Relaxed structures: TaNbP2

Biaxial strain was applied to TaNbP2 in the (010) plane. Positive strain is tensile. Indices refer to the conventional cell of the ordered crystal (C2). On the tetragonal axes of the simpler crystal in which Nb and Ta aren't told apart, (010) is of the type {001}. The atoms and the rest of the lattice relaxed, so that the only stress is the imposed one.

TaNbP2 (C2), -1% biaxial strain in the (010) plane, relaxed in PBE (GPAW):
{"group": "C2", "cell": {"a": 4.68, "b": 11.519, "c": 7.396, "beta": 108.35}, "sites": [["Nb", "2a", 0, 0.499, 0], ["Nb", "4c", 0.1648, 0.2493, 0.833], ["P", "2a", 0, 0.0827, 0], ["P", "2b", 0, 0.3335, 0.5], ["P", "4c", 0.1652, 0.5834, 0.3328], ["P", "4c", 0.1658, 0.8329, 0.8339], ["Ta", "2b", 0, 0.75, 0.5], ["Ta", "4c", 0.1651, 0.9996, 0.3337]]}

TaNbP2 (C2), -1% biaxial strain in the (010) plane, relaxed in LDA (SIESTA):
{"group": "C2", "cell": {"a": 4.619, "b": 11.321, "c": 7.301, "beta": 108.39}, "sites": [["Nb", "2a", 0, 0.4991, 0], ["Nb", "4c", 0.1649, 0.2494, 0.8331], ["P", "2a", 0, 0.0823, 0], ["P", "2b", 0, 0.3337, 0.5], ["P", "4c", 0.1652, 0.8329, 0.833], ["P", "4c", 0.1656, 0.5832, 0.3337], ["Ta", "2b", 0, 0.7501, 0.5], ["Ta", "4c", 0.1652, 0.9998, 0.3336]]}

TaNbP2 (C2), -0.5% biaxial strain in the (010) plane, relaxed in PBE (GPAW):
{"group": "C2", "cell": {"a": 4.704, "b": 11.464, "c": 7.433, "beta": 108.35}, "sites": [["Nb", "2a", 0, 0.4992, 0], ["Nb", "4c", 0.1648, 0.2496, 0.833], ["P", "2a", 0, 0.0825, 0], ["P", "2b", 0, 0.3333, 0.5], ["P", "4c", 0.1653, 0.5832, 0.3328], ["P", "4c", 0.1658, 0.8327, 0.8338], ["Ta", "2b", 0, 0.7502, 0.5], ["Ta", "4c", 0.165, 0.9999, 0.3337]]}

TaNbP2 (C2), -0.5% biaxial strain in the (010) plane, relaxed in LDA (SIESTA):
{"group": "C2", "cell": {"a": 4.643, "b": 11.264, "c": 7.338, "beta": 108.39}, "sites": [["Nb", "2a", 0, 0.4994, 0], ["Nb", "4c", 0.1649, 0.2497, 0.8331], ["P", "2a", 0, 0.0821, 0], ["P", "2b", 0, 0.3334, 0.5], ["P", "4c", 0.1652, 0.8326, 0.8329], ["P", "4c", 0.1656, 0.5829, 0.3338], ["Ta", "2b", 0, 0.7504, 0.5], ["Ta", "4c", 0.1651, 0, 0.3336]]}

TaNbP2 (C2), +0.5% biaxial strain in the (010) plane, relaxed in PBE (GPAW):
{"group": "C2", "cell": {"a": 4.751, "b": 11.36, "c": 7.508, "beta": 108.35}, "sites": [["Nb", "2a", 0, 0.4997, 0], ["Nb", "4c", 0.1648, 0.25, 0.833], ["P", "2a", 0, 0.082, 0], ["P", "2b", 0, 0.333, 0.5], ["P", "4c", 0.1654, 0.5827, 0.333], ["P", "4c", 0.1657, 0.8323, 0.8337], ["Ta", "2b", 0, 0.7506, 0.5], ["Ta", "4c", 0.165, 0.0003, 0.3336]]}

TaNbP2 (C2), +0.5% biaxial strain in the (010) plane, relaxed in LDA (SIESTA):
{"group": "C2", "cell": {"a": 4.689, "b": 11.157, "c": 7.412, "beta": 108.39}, "sites": [["Nb", "2a", 0, 0.4999, 0], ["Nb", "4c", 0.1648, 0.2501, 0.8331], ["P", "2a", 0, 0.0815, 0], ["P", "2b", 0, 0.333, 0.5], ["P", "4c", 0.1651, 0.8322, 0.8328], ["P", "4c", 0.1657, 0.5824, 0.3339], ["Ta", "2b", 0, 0.7508, 0.5], ["Ta", "4c", 0.165, 0.0005, 0.3335]]}

TaNbP2 (C2), +1% biaxial strain in the (010) plane, relaxed in PBE (GPAW):
{"group": "C2", "cell": {"a": 4.775, "b": 11.311, "c": 7.545, "beta": 108.35}, "sites": [["Nb", "2a", 0, 0.4999, 0], ["Nb", "4c", 0.1647, 0.2501, 0.8331], ["P", "2a", 0, 0.0818, 0], ["P", "2b", 0, 0.3328, 0.5], ["P", "4c", 0.1654, 0.5825, 0.3331], ["P", "4c", 0.1657, 0.8321, 0.8336], ["Ta", "2b", 0, 0.7508, 0.5], ["Ta", "4c", 0.1649, 0.0005, 0.3336]]}

TaNbP2 (C2), +1% biaxial strain in the (010) plane, relaxed in LDA (SIESTA):
{"group": "C2", "cell": {"a": 4.713, "b": 11.107, "c": 7.449, "beta": 108.39}, "sites": [["Nb", "2a", 0, 0.5001, 0], ["Nb", "4c", 0.1648, 0.2503, 0.8331], ["P", "2a", 0, 0.0813, 0], ["P", "2b", 0, 0.3328, 0.5], ["P", "4c", 0.1651, 0.8319, 0.8327], ["P", "4c", 0.1657, 0.5822, 0.334], ["Ta", "2b", 0, 0.751, 0.5], ["Ta", "4c", 0.165, 0.0007, 0.3335]]}

TaNbP2 (C2), +1% biaxial strain in the (010) plane, other dimensions held, relaxed in PBE (GPAW):
{"group": "C2", "cell": {"a": 4.775, "b": 11.411, "c": 7.545, "beta": 108.35}, "sites": [["Nb", "2a", 0, 0.4996, 0], ["Nb", "4c", 0.1647, 0.2499, 0.833], ["P", "2a", 0, 0.082, 0], ["P", "2b", 0, 0.333, 0.5], ["P", "4c", 0.1654, 0.5827, 0.3331], ["P", "4c", 0.1657, 0.8323, 0.8336], ["Ta", "2b", 0, 0.7506, 0.5], ["Ta", "4c", 0.1649, 0.0003, 0.3336]]}

TaNbP2 (C2), +1% biaxial strain in the (010) plane, other dimensions held, relaxed in LDA (SIESTA):
{"group": "C2", "cell": {"a": 4.713, "b": 11.21, "c": 7.449, "beta": 108.39}, "sites": [["Nb", "2a", 0, 0.4998, 0], ["Nb", "4c", 0.1648, 0.2501, 0.8331], ["P", "2a", 0, 0.0815, 0], ["P", "2b", 0, 0.3331, 0.5], ["P", "4c", 0.165, 0.8322, 0.8327], ["P", "4c", 0.1657, 0.5825, 0.334], ["Ta", "2b", 0, 0.7508, 0.5], ["Ta", "4c", 0.165, 0.0005, 0.3335]]}
